Relaxed structures: Cd3Zn3S4Se2

In Cd3Zn3S4Se2, one Cd atom in 9 (site 2 of 3) was replaced by Al, Ga or Bi. All runs used one cell of 36 atoms, in which the atoms and the lattice relaxed.

Al substituting for Cd (site 2 of 3) in Cd3Zn3S4Se2 (P3m1), 1 in 9, spin-polarized, relaxed in PBEsol (VASP):
{"group": "P31m", "cell": {"a": 6.954, "c": 19.753}, "sites": [["Al", "1a", 0, 0, 0.6502], ["Cd", "2b", "1/3", "2/3", 0.648], ["Cd", "3c", 0, 0.3282, 0.838], ["Cd", "3c", 0, 0.3345, 0.1763], ["S", "1a", 0, 0, 0.2226], ["S", "1a", 0, 0, 0.5337], ["S", "2b", "1/3", "2/3", 0.2242], ["S", "2b", "1/3", "2/3", 0.5225], ["S", "3c", 0, 0.6625, 0.8838], ["S", "3c", 0, 0.6697, 0.374], ["Se", "3c", 0, 0.3117, 0.7018], ["Se", "3c", 0, 0.3328, 0.0428], ["Zn", "1a", 0, 0, 0.3394], ["Zn", "2b", "1/3", "2/3", 0.3416], ["Zn", "3c", 0, 0.6643, 0.4913], ["Zn", "3c", 0, 0.6658, 0.0024]]}

Ga substituting for Cd (site 2 of 3) in Cd3Zn3S4Se2 (P3m1), 1 in 9, relaxed in PBEsol (VASP):
{"group": "P31m", "cell": {"a": 6.932, "c": 19.846}, "sites": [["Cd", "2b", "1/3", "2/3", 0.6486], ["Cd", "3c", 0, 0.6666, 0.1759], ["Cd", "3c", 0, 0.667, 0.8382], ["Ga", "1a", 0, 0, 0.6497], ["S", "1a", 0, 0, 0.2233], ["S", "1a", 0, 0, 0.5272], ["S", "2b", "1/3", "2/3", 0.2234], ["S", "2b", "1/3", "2/3", 0.5233], ["S", "3c", 0, 0.3329, 0.3731], ["S", "3c", 0, 0.3334, 0.8852], ["Se", "3c", 0, 0.6666, 0.0434], ["Se", "3c", 0, 0.6803, 0.7045], ["Zn", "1a", 0, 0, 0.3402], ["Zn", "2b", "1/3", "2/3", 0.3401], ["Zn", "3c", 0, 0.3332, 0.0024], ["Zn", "3c", 0, 0.3338, 0.4903]]}

Bi substituting for Cd (site 2 of 3) in Cd3Zn3S4Se2 (P3m1), 1 in 9, spin-polarized, relaxed in PBEsol (VASP):
{"group": "P31m", "cell": {"a": 6.923, "c": 20.28}, "sites": [["Bi", "1a", 0, 0, 0.3582], ["Cd", "2b", "1/3", "2/3", 0.3519], ["Cd", "3c", 0, 0.3304, 0.8246], ["Cd", "3c", 0, 0.3366, 0.1553], ["S", "1a", 0, 0, 0.4963], ["S", "1a", 0, 0, 0.7753], ["S", "2b", "1/3", "2/3", 0.4767], ["S", "2b", "1/3", "2/3", 0.7791], ["S", "3c", 0, 0.661, 0.631], ["S", "3c", 0, 0.6693, 0.1091], ["Se", "3c", 0, 0.3335, 0.9542], ["Se", "3c", 0, 0.3431, 0.2863], ["Zn", "1a", 0, 0, 0.6601], ["Zn", "2b", "1/3", "2/3", 0.6653], ["Zn", "3c", 0, 0.6597, 0.5164], ["Zn", "3c", 0, 0.6672, 0.9945]]}
